Relaxed structures: BaFeAl3

In BaFeAl3, one Fe atom in 7 was replaced by Mn, Cu or Os. All runs used one cell of 35 atoms, in which the atoms and the lattice relaxed.

Mn substituting for Fe in BaFeAl3 (Pm-3m), 1 in 7, relaxed in r2SCAN:
{"group": "R-3", "cell": {"a": 17.572, "c": 8.134}, "sites": [["Al", "9e", 0, 0.5, 0], ["Al", "18f", 0.0242, 0.1199, 0.3319], ["Al", "18f", 0.0244, 0.6198, 0.3357], ["Al", "18f", 0.0711, 0.8562, 0.9997], ["Ba", "3a", 0, 0, 0], ["Ba", "18f", 0.0476, 0.2374, 0.6658], ["Fe", "18f", 0.0486, 0.2395, 0.164], ["Mn", "3b", 0, 0, 0.5]]}

Mn substituting for Fe in BaFeAl3 (Pm-3m), 1 in 7, relaxed in PBEsol:
{"group": "R-3", "cell": {"a": 17.432, "c": 8.069}, "sites": [["Al", "9e", 0, 0.5, 0], ["Al", "18f", 0.0242, 0.12, 0.3316], ["Al", "18f", 0.0245, 0.6199, 0.3357], ["Al", "18f", 0.071, 0.8562, 0.9997], ["Ba", "3a", 0, 0, 0], ["Ba", "18f", 0.0476, 0.2375, 0.6658], ["Fe", "18f", 0.0488, 0.2396, 0.1639], ["Mn", "3b", 0, 0, 0.5]]}

Cu substituting for Fe in BaFeAl3 (Pm-3m), 1 in 7, relaxed in r2SCAN:
{"group": "R-3", "cell": {"a": 17.604, "c": 8.14}, "sites": [["Al", "9e", 0, 0.5, 0], ["Al", "18f", 0.0253, 0.1251, 0.3296], ["Al", "18f", 0.0267, 0.6202, 0.3346], ["Al", "18f", 0.0704, 0.8572, 0.9996], ["Ba", "3a", 0, 0, 0], ["Ba", "18f", 0.0478, 0.2394, 0.6687], ["Cu", "3b", 0, 0, 0.5], ["Fe", "18f", 0.0493, 0.2413, 0.1609]]}

Cu substituting for Fe in BaFeAl3 (Pm-3m), 1 in 7, relaxed in PBEsol:
{"group": "R-3", "cell": {"a": 17.45, "c": 8.076}, "sites": [["Al", "9e", 0, 0.5, 0], ["Al", "18f", 0.025, 0.124, 0.3285], ["Al", "18f", 0.0259, 0.62, 0.3347], ["Al", "18f", 0.0707, 0.8571, 0.9997], ["Ba", "3a", 0, 0, 0], ["Ba", "18f", 0.0478, 0.2393, 0.6681], ["Cu", "3b", 0, 0, 0.5], ["Fe", "18f", 0.0489, 0.2407, 0.162]]}

Os substituting for Fe in BaFeAl3 (Pm-3m), 1 in 7, relaxed in r2SCAN:
{"group": "R-3", "cell": {"a": 17.612, "c": 8.154}, "sites": [["Al", "9e", 0, 0.5, 0], ["Al", "18f", 0.0249, 0.6206, 0.3376], ["Al", "18f", 0.0252, 0.124, 0.3253], ["Al", "18f", 0.0708, 0.8556, 0.9997], ["Ba", "3a", 0, 0, 0], ["Ba", "18f", 0.0477, 0.2377, 0.6657], ["Fe", "18f", 0.0494, 0.2409, 0.1616], ["Os", "3b", 0, 0, 0.5]]}

Os substituting for Fe in BaFeAl3 (Pm-3m), 1 in 7, relaxed in PBEsol:
{"group": "R-3", "cell": {"a": 17.476, "c": 8.091}, "sites": [["Al", "9e", 0, 0.5, 0], ["Al", "18f", 0.0251, 0.6208, 0.338], ["Al", "18f", 0.0252, 0.1241, 0.325], ["Al", "18f", 0.0707, 0.8554, 0.9996], ["Ba", "3a", 0, 0, 0], ["Ba", "18f", 0.0477, 0.2376, 0.6656], ["Fe", "18f", 0.0497, 0.2412, 0.161], ["Os", "3b", 0, 0, 0.5]]}
